Relaxed structures: HfTeHI

In HfTeHI, a fraction x of the Te atoms was replaced by Se. Every composition used one cell of 16 atoms with 4 of these sites, and the atoms and the lattice relaxed.

Hf4Te3SeH4I4 (R3m), relaxed in rVV10 (our DFT code):
{"group": "R3m", "cell": {"a": 7.535, "c": 22.29}, "sites": [["H", "3a", 0, 0, 0.8349], ["H", "9b", 0.1682, 0.3364, 0.1698], ["Hf", "3a", 0, 0, 0.4993], ["Hf", "9b", 0.1684, 0.3369, 0.8317], ["I", "3a", 0, 0, 0.2611], ["I", "9b", 0.1677, 0.3354, 0.5937], ["Se", "3a", 0, 0, 0.0897], ["Te", "9b", 0.0005, 0.5002, 0.0785]]}

Hf4Te3SeH4I4 (R3m), relaxed in r2SCAN+D3(BJ) (our DFT code):
{"group": "R3m", "cell": {"a": 7.442, "c": 22.25}, "sites": [["H", "3a", 0, 0, 0.3349], ["H", "9b", 0.168, 0.3361, 0.6698], ["Hf", "3a", 0, 0, 0.9992], ["Hf", "9b", 0.1686, 0.3371, 0.3318], ["I", "3a", 0, 0, 0.7598], ["I", "9b", 0.1675, 0.3351, 0.0922], ["Se", "3a", 0, 0, 0.5912], ["Te", "9b", 0.0003, 0.5001, 0.5799]]}

Hf2TeSeH2I2 (Pm), relaxed in HSE06+D3 (VASP):
{"group": "Pm", "cell": {"a": 6.359, "b": 3.677, "c": 7.673, "beta": 105.97}, "sites": [["H", "1a", 0.6604, 0, 0.9894], ["H", "1b", 0.1679, 0.5, 0.9946], ["Hf", "1a", 0.9989, 0, 0.008], ["Hf", "1b", 0.5052, 0.5, 0.0057], ["I", "1a", 0.2407, 0, 0.7261], ["I", "1b", 0.7434, 0.5, 0.7235], ["Se", "1b", 0.9091, 0.5, 0.2298], ["Te", "1a", 0.4213, 0, 0.264]]}

Hf2TeSeH2I2 (Pm), relaxed in rVV10 (our DFT code):
{"group": "Pm", "cell": {"a": 6.482, "b": 3.75, "c": 7.663, "beta": 106.33}, "sites": [["H", "1a", 0.6601, 0, 0.9898], ["H", "1b", 0.1686, 0.5, 0.9948], ["Hf", "1a", 0.9996, 0, 0.0092], ["Hf", "1b", 0.5049, 0.5, 0.0058], ["I", "1a", 0.2371, 0, 0.7174], ["I", "1b", 0.7415, 0.5, 0.7164], ["Se", "1b", 0.9113, 0.5, 0.2369], ["Te", "1a", 0.4239, 0, 0.2706]]}

Hf2TeSeH2I2 (Pm), relaxed in r2SCAN+D3(BJ) (our DFT code):
{"group": "Pm", "cell": {"a": 6.402, "b": 3.703, "c": 7.644, "beta": 106.19}, "sites": [["H", "1a", 0.6604, 0, 0.9899], ["H", "1b", 0.1682, 0.5, 0.9947], ["Hf", "1a", 0.9992, 0, 0.0087], ["Hf", "1b", 0.5053, 0.5, 0.006], ["I", "1a", 0.239, 0, 0.7223], ["I", "1b", 0.7424, 0.5, 0.7205], ["Se", "1b", 0.9101, 0.5, 0.2324], ["Te", "1a", 0.4224, 0, 0.2664]]}

Hf4TeSe3H4I4 (R3m), relaxed in rVV10 (our DFT code):
{"group": "R3m", "cell": {"a": 7.451, "c": 21.732}, "sites": [["H", "3a", 0, 0, 0.3369], ["H", "9b", 0.0038, 0.5019, 0.3353], ["Hf", "3a", 0, 0, 0.9953], ["Hf", "9b", 0.003, 0.5015, 0.9968], ["I", "3a", 0, 0, 0.762], ["I", "9b", 0.0029, 0.5014, 0.7618], ["Se", "9b", 0.1671, 0.3343, 0.9186], ["Te", "3a", 0, 0, 0.5742]]}

Hf4TeSe3H4I4 (R3m), relaxed in r2SCAN+D3(BJ) (our DFT code):
{"group": "R3m", "cell": {"a": 7.357, "c": 21.685}, "sites": [["H", "3a", 0, 0, 0.3369], ["H", "9b", 0.0034, 0.5017, 0.3353], ["Hf", "3a", 0, 0, 0.9956], ["Hf", "9b", 0.0032, 0.5016, 0.9967], ["I", "3a", 0, 0, 0.7603], ["I", "9b", 0.0024, 0.5012, 0.7604], ["Se", "9b", 0.167, 0.3341, 0.9201], ["Te", "3a", 0, 0, 0.5755]]}

HfSeHI (R3m), relaxed in HSE06+D3 (VASP):
{"group": "R3m", "cell": {"a": 3.635, "c": 21.339}, "sites": [["H", "3a", 0, 0, 0.3357], ["Hf", "3a", 0, 0, 0.9955], ["I", "3a", 0, 0, 0.7605], ["Se", "3a", 0, 0, 0.5848]]}

HfSeHI (R3m), relaxed in rVV10 (our DFT code):
{"group": "R3m", "cell": {"a": 3.706, "c": 21.288}, "sites": [["H", "3a", 0, 0, 0.3354], ["Hf", "3a", 0, 0, 0.9953], ["I", "3a", 0, 0, 0.7632], ["Se", "3a", 0, 0, 0.5826]]}

HfSeHI (R3m), relaxed in r2SCAN+D3(BJ) (our DFT code):
{"group": "R3m", "cell": {"a": 3.658, "c": 21.22}, "sites": [["H", "3a", 0, 0, 0.6645], ["Hf", "3a", 0, 0, 0.0047], ["I", "3a", 0, 0, 0.2382], ["Se", "3a", 0, 0, 0.4161]]}
